Relaxed structures: Sn3Ge2Si7

One point defect at a time was put into Sn3Ge2Si7: Si vacancy (site 3 of 7); Sn vacancy (next to 1 Ge, 1 Si and 2 Sn). The perfect cell has 36 atoms. Its lattice was held, and the atoms relaxed.

A neutral Si vacancy (site 3 of 7) in Sn3Ge2Si7 (Cm), 36-atom cell, relaxed in r2SCAN:
35
Lattice="6.7124 6.0739 0.0007 -6.7124 6.0739 -0.0007 -4.8806 0 10.4826" pbc="T T T"
Sn -4.683 4.047 0.794
Sn 2.237 6.074 0.838
Sn -4.683 8.101 0.794
Sn -0.714 1.505 1.162
Sn -0.551 6.074 1.194
Sn -0.714 10.643 1.162
Sn -1.241 3.832 2.759
Sn -1.241 8.316 2.759
Si -3.762 4.072 3.275
Si -3.762 8.076 3.275
Sn 3.598 6.074 3.406
Si -4.394 6.074 4.43
Si -4.195 2.125 4.575
Si -4.195 10.023 4.575
Ge -6.923 6.074 4.855
Ge 0.116 4.026 4.99
Ge 0.116 8.121 4.99
Si -0.629 6.074 6.069
Si -7.302 4.056 6.186
Si -7.302 8.092 6.186
Si -3.038 6.074 6.492
Si -2.959 2.078 6.615
Si -2.959 10.069 6.615
Si -3.563 4.084 7.784
Si -10.268 6.074 7.77
Si -3.563 8.064 7.784
Ge 0.683 6.074 8.106
Ge -5.966 4.066 8.21
Ge -5.966 8.082 8.21
Si 0.05 4.063 9.33
Si 0.05 8.085 9.33
Si -6.623 6.074 9.383
Si -2.262 4.064 9.771
Si -8.936 6.074 9.797
Si -2.262 8.084 9.771

A neutral Si vacancy (site 3 of 7) in Sn3Ge2Si7 (Cm), 36-atom cell, relaxed in PBEsol:
35
Lattice="6.6961 6.0349 0.0019 -6.6961 6.0349 -0.0019 -4.8669 0 10.4734" pbc="T T T"
Sn -4.689 4.015 0.8
Sn -4.689 8.055 0.8
Sn 2.246 6.035 0.853
Sn -0.74 1.493 1.186
Sn -0.542 6.035 1.181
Sn -0.74 10.577 1.186
Sn -1.239 3.82 2.767
Sn -1.239 8.249 2.767
Si -3.76 4.047 3.271
Si -3.76 8.023 3.271
Sn 3.651 6.035 3.389
Si -4.39 6.035 4.431
Si -4.17 2.1 4.564
Si -4.17 9.97 4.564
Ge -6.907 6.035 4.81
Ge 0.129 4.006 4.991
Ge 0.129 8.064 4.991
Si -0.632 6.035 6.071
Si -7.278 4.037 6.172
Si -7.278 8.033 6.172
Si -3.031 6.035 6.477
Si -2.943 2.063 6.605
Si -2.943 10.007 6.605
Si -3.553 4.06 7.771
Si -10.241 6.035 7.759
Si -3.553 8.01 7.771
Ge 0.686 6.035 8.106
Ge -5.948 4.043 8.199
Ge -5.948 8.027 8.199
Si 0.049 4.031 9.329
Si 0.049 8.038 9.329
Si -6.618 6.035 9.376
Si -2.261 4.04 9.759
Si -8.93 6.035 9.79
Si -2.261 8.029 9.759

A neutral Sn vacancy (next to 1 Ge, 1 Si and 2 Sn) in Sn3Ge2Si7 (Cm), 36-atom cell, relaxed in r2SCAN:
35
Lattice="6.7124 6.0739 0.0007 -6.7124 6.0739 -0.0007 -4.8806 0 10.4826" pbc="T T T"
Sn -4.766 4.058 0.807
Sn -4.766 8.09 0.807
Sn 2.15 6.074 0.912
Sn -0.798 1.491 1.218
Sn -0.65 6.074 1.211
Sn -0.798 10.657 1.218
Sn -1.313 3.826 2.782
Sn -1.313 8.322 2.782
Si -3.833 4.035 3.284
Si -3.833 8.112 3.284
Si 3.194 6.074 3.384
Si -4.26 2.006 4.52
Si -4.413 6.074 4.462
Si -4.26 10.141 4.52
Ge -6.891 6.074 4.876
Ge 0.054 4.037 5.006
Ge 0.054 8.111 5.006
Si -0.685 6.074 6.102
Si -7.351 4.064 6.179
Si -7.351 8.084 6.179
Si -3.083 6.074 6.519
Si -3.017 2.044 6.585
Si -3.017 10.104 6.585
Si -3.622 4.066 7.781
Si -10.323 6.074 7.782
Si -3.622 8.082 7.781
Ge 0.628 6.074 8.139
Ge -6.028 4.057 8.223
Ge -6.028 8.091 8.223
Si -0.017 4.066 9.366
Si -6.684 6.074 9.384
Si -0.017 8.081 9.366
Si -2.335 4.064 9.802
Si -8.996 6.074 9.806
Si -2.335 8.084 9.802

A neutral Sn vacancy (next to 1 Ge, 1 Si and 2 Sn) in Sn3Ge2Si7 (Cm), 36-atom cell, relaxed in PBEsol:
35
Lattice="6.6961 6.0349 0.0019 -6.6961 6.0349 -0.0019 -4.8669 0 10.4734" pbc="T T T"
Sn -4.777 4.025 0.815
Sn -4.777 8.045 0.815
Sn 2.174 6.035 0.934
Sn -0.63 6.035 1.192
Sn -0.831 1.479 1.251
Sn -0.831 10.591 1.251
Sn -1.312 3.824 2.794
Sn -1.312 8.246 2.794
Si -3.835 4.013 3.282
Si -3.835 8.056 3.282
Si 3.296 6.035 3.37
Si -4.224 1.981 4.508
Si -4.425 6.035 4.46
Si -4.224 10.089 4.508
Ge -6.921 6.035 4.796
Ge 0.074 4.018 5.006
Ge 0.074 8.052 5.006
Si -0.689 6.035 6.104
Si -7.328 4.045 6.159
Si -7.328 8.024 6.159
Si -3.082 6.035 6.503
Si -3.001 2.035 6.577
Si -3.001 10.035 6.577
Si -3.612 4.044 7.771
Si -10.295 6.035 7.772
Si -3.612 8.026 7.771
Ge 0.631 6.035 8.143
Ge -6.012 4.035 8.207
Ge -6.012 8.035 8.207
Si -0.016 4.032 9.367
Si -6.679 6.035 9.375
Si -0.016 8.038 9.367
Si -2.333 4.041 9.791
Si -8.991 6.035 9.804
Si -2.333 8.028 9.791
